Relaxed structures: LiCl2

Films of LiCl2 with (100) faces were cut to different thicknesses. Each has the bulk's composition, and bare surfaces. The in-plane lattice was held at the bulk's, and all atoms relaxed.

LiCl2 (P-1), relaxed in PBEsol:
{"group": "P-1", "cell": {"a": 4.06, "b": 4.155, "c": 9.32, "alpha": 97.97, "beta": 90.18, "gamma": 119.07}, "sites": [["Cl", "2i", 0.0598, 0.1185, 0.907], ["Cl", "2i", 0.1987, 0.3943, 0.6406], ["Li", "2i", 0.1338, 0.2689, 0.3633]]}

LiCl2 (P-1), relaxed in r2SCAN (doubtful: it relaxed to a cell whose proportions differ from the given one's by over 8%):
{"group": "P-1", "cell": {"a": 4.059, "b": 4.07, "c": 9.982, "alpha": 96.0, "beta": 90.94, "gamma": 119.33}, "sites": [["Cl", "2i", 0.057, 0.1088, 0.9114], ["Cl", "2i", 0.2, 0.3855, 0.6366], ["Li", "2i", 0.1394, 0.2865, 0.3808]]}

The (100) surface of LiCl2 (P-1), 7.0 Å film, relaxed in PBEsol:
12
Lattice="4.1946 0.0089 0 -1.4014 9.2111 0 0 0 17.9778" pbc="T T F"
Cl 0.065 8.564 5.478
Cl 0.756 0.868 6.743
Li 0.021 7.049 7.339
Cl 2.12 5.951 7.352
Cl -0.028 2.747 8.269
Li 2.063 3.799 8.257
Li 2.182 6.503 9.721
Cl 0.077 7.545 9.709
Li 0.028 3.243 10.639
Cl 2.125 4.35 10.626
Cl 0.695 0.214 11.235
Cl -0.015 1.728 12.499

The (100) surface of LiCl2 (P-1), 7.0 Å film, relaxed in r2SCAN:
12
Lattice="4.0909 0.0514 0 -1.2748 9.8878 0 0 0 17.9778" pbc="T T F"
Cl 0.222 9.181 5.68
Cl 0.827 0.875 6.824
Cl 2.133 6.325 7.32
Li 0.075 7.459 7.406
Li 2.085 4.165 8.243
Cl 0.054 3.011 8.277
Li 2.157 6.951 9.735
Cl 0.097 8.053 9.7
Li 0.077 3.606 10.572
Cl 2.109 4.791 10.658
Cl 0.598 0.302 11.153
Cl -0.071 1.884 12.297

The (100) surface of LiCl2 (P-1), 10.5 Å film, relaxed in PBEsol:
18
Lattice="4.1946 0.0089 0 -1.4014 9.2111 0 0 0 21.4817" pbc="T T F"
Cl 2.153 6.038 6.511
Cl 0.971 8.599 6.821
Li 2.15 3.791 7.108
Cl 1.359 1.126 7.263
Li 0.038 6.264 7.58
Cl 0.051 3.575 8.052
Cl -0.08 6.542 9.963
Li -0.067 4.028 10.384
Cl -1.323 9.076 10.487
Cl 3.254 1.58 10.995
Li 1.999 6.628 11.098
Cl 2.012 4.114 11.519
Cl 1.88 7.081 13.43
Li 1.894 4.392 13.901
Cl 1.974 0.318 14.218
Li -0.218 6.865 14.374
Cl 0.96 2.057 14.66
Cl -0.222 4.618 14.971

The (100) surface of LiCl2 (P-1), 10.5 Å film, relaxed in r2SCAN:
18
Lattice="4.0909 0.0514 0 -1.2748 9.8878 0 0 0 21.4817" pbc="T T F"
Cl 2.081 6.75 6.616
Cl 0.931 9.509 6.893
Li 2.082 4.54 7.168
Cl 1.264 1.368 7.355
Li 0.009 7.254 7.629
Cl 0.045 3.913 8.023
Cl -0.041 7.013 10.001
Li -0.006 4.511 10.286
Cl -1.241 9.775 10.531
Cl 3.231 1.699 10.951
Li 1.996 6.963 11.196
Cl 2.031 4.461 11.481
Cl 1.945 7.561 13.459
Li 1.981 4.22 13.853
Cl 2.001 0.218 14.126
Li -0.092 6.934 14.313
Cl 1.059 1.965 14.589
Cl -0.091 4.724 14.866

The (100) surface of LiCl2 (P-1), 14.0 Å film, relaxed in PBEsol:
24
Lattice="4.1946 0.0089 0 -1.4014 9.2111 0 0 0 24.9855" pbc="T T F"
Cl 2.123 6.055 6.518
Cl 0.931 8.607 6.819
Li 2.112 3.802 7.085
Cl 1.316 1.136 7.255
Li 0.007 6.277 7.593
Cl 0.014 3.583 8.025
Cl -0.099 6.522 9.984
Li -0.09 4.013 10.354
Cl -1.351 9.035 10.483
Cl 3.229 1.555 10.95
Li 1.977 6.61 11.141
Cl 1.99 4.077 11.487
Cl 1.823 6.942 13.499
Li 1.836 4.409 13.844
Cl 1.986 0.253 14.035
Cl 0.969 1.975 14.503
Li -0.292 6.997 14.631
Cl -0.282 4.488 15.001
Cl -0.395 7.427 16.961
Li -0.389 4.733 17.392
Cl 3.898 0.672 17.731
Li 1.701 7.217 17.901
Cl 2.882 2.412 18.166
Cl 1.691 4.964 18.467

The (100) surface of LiCl2 (P-1), 14.0 Å film, relaxed in r2SCAN:
24
Lattice="4.0909 0.0514 0 -1.2748 9.8878 0 0 0 24.9855" pbc="T T F"
Cl 2.038 6.807 6.617
Cl 0.887 9.56 6.896
Li 2.034 4.594 7.155
Cl 1.216 1.417 7.359
Li -0.033 7.31 7.632
Cl -0.003 3.966 8.006
Cl -0.083 7.069 10.005
Li -0.05 4.575 10.261
Cl 2.779 9.846 10.541
Cl 3.163 1.727 10.941
Li 1.953 7.03 11.206
Cl 1.988 4.503 11.444
Cl 1.841 7.381 13.541
Li 1.876 4.853 13.779
Cl 1.94 0.269 14.044
Cl 1.05 2.037 14.445
Li -0.212 7.257 14.724
Cl -0.179 4.763 14.98
Cl -0.259 7.866 16.979
Li -0.229 4.522 17.353
Cl 3.887 0.578 17.627
Li 1.795 7.29 17.831
Cl 2.942 2.323 18.089
Cl 1.791 5.077 18.368

The (100) surface of LiCl2 (P-1), 17.5 Å film, relaxed in PBEsol:
30
Lattice="4.1946 0.0089 0 -1.4014 9.2111 0 0 0 28.4894" pbc="T T F"
Cl 2.098 6.075 6.518
Cl 0.906 8.621 6.818
Li 2.085 3.821 7.075
Cl 1.289 1.15 7.248
Li -0.017 6.298 7.595
Cl -0.014 3.596 8.012
Cl -0.124 6.527 9.988
Li -0.119 4.015 10.34
Cl 2.816 9.041 10.483
Cl 3.2 1.553 10.944
Li 1.952 6.614 11.151
Cl 1.961 4.076 11.467
Cl 1.804 6.92 13.516
Li 1.814 4.393 13.818
Cl 1.957 0.215 14.027
Cl 0.944 1.948 14.462
Li -0.314 6.981 14.671
Cl -0.303 4.454 14.974
Cl -0.461 7.298 17.022
Li -0.452 4.76 17.338
Cl 3.897 0.618 17.546
Cl 2.879 2.341 18.006
Li 1.62 7.358 18.149
Cl 1.624 4.846 18.502
Cl 1.514 7.778 20.477
Li 1.518 5.075 20.894
Cl 1.613 1.012 21.241
Li -0.584 7.553 21.414
Cl 0.595 2.752 21.671
Cl -0.598 5.299 21.971

The (100) surface of LiCl2 (P-1), 17.5 Å film, relaxed in r2SCAN:
30
Lattice="4.0909 0.0514 0 -1.2748 9.8878 0 0 0 28.4894" pbc="T T F"
Cl 2.099 6.629 6.578
Cl 0.962 9.402 6.865
Li 2.115 4.429 7.168
Cl 1.301 1.258 7.349
Li 0.028 7.146 7.586
Cl 0.078 3.817 8.036
Cl -0.061 6.982 9.962
Li -0.012 4.492 10.278
Cl 2.805 9.771 10.516
Cl 3.196 1.645 10.954
Li 1.972 6.974 11.173
Cl 2.024 4.458 11.472
Cl 1.789 7.412 13.498
Li 1.845 4.902 13.789
Cl 1.863 0.29 14.038
Cl 0.989 2.063 14.452
Li -0.268 7.339 14.7
Cl -0.212 4.829 14.991
Cl -0.447 7.784 17.017
Li -0.395 5.267 17.316
Cl 3.746 0.76 17.536
Cl 2.863 2.522 17.974
Li 1.588 7.75 18.211
Cl 1.638 5.259 18.527
Cl 1.499 8.425 20.453
Li 1.549 5.096 20.904
Cl 1.551 1.095 21.14
Li -0.538 7.812 21.321
Cl 0.615 2.84 21.624
Cl -0.522 5.612 21.911
